Relaxed structures: ScN

A uniaxial stress strained ScN along [111]. Positive strain is tensile. The atoms and the rest of the lattice relaxed, so that the only stress is the imposed one.

ScN (Fm-3m), -2% uniaxial strain along [111], relaxed in LDA (Quantum ESPRESSO):
{"group": "R-3m", "cell": {"a": 3.144, "c": 7.516}, "sites": [["N", "3a", 0, 0, 0], ["Sc", "3b", 0, 0, 0.5]]}

ScN (Fm-3m), -1% uniaxial strain along [111], relaxed in LDA (Quantum ESPRESSO):
{"group": "R-3m", "cell": {"a": 3.137, "c": 7.593}, "sites": [["N", "3a", 0, 0, 0], ["Sc", "3b", 0, 0, 0.5]]}

ScN (Fm-3m), +1% uniaxial strain along [111], relaxed in LDA (Quantum ESPRESSO):
{"group": "R-3m", "cell": {"a": 3.125, "c": 7.746}, "sites": [["N", "3a", 0, 0, 0], ["Sc", "3b", 0, 0, 0.5]]}

ScN (Fm-3m), +2% uniaxial strain along [111], relaxed in LDA (Quantum ESPRESSO):
{"group": "R-3m", "cell": {"a": 3.12, "c": 7.823}, "sites": [["N", "3a", 0, 0, 0], ["Sc", "3b", 0, 0, 0.5]]}

ScN (Fm-3m), +2% uniaxial strain along [111], other dimensions held, relaxed in LDA (Quantum ESPRESSO):
{"group": "R-3m", "cell": {"a": 3.131, "c": 7.823}, "sites": [["N", "3a", 0, 0, 0], ["Sc", "3b", 0, 0, 0.5]]}
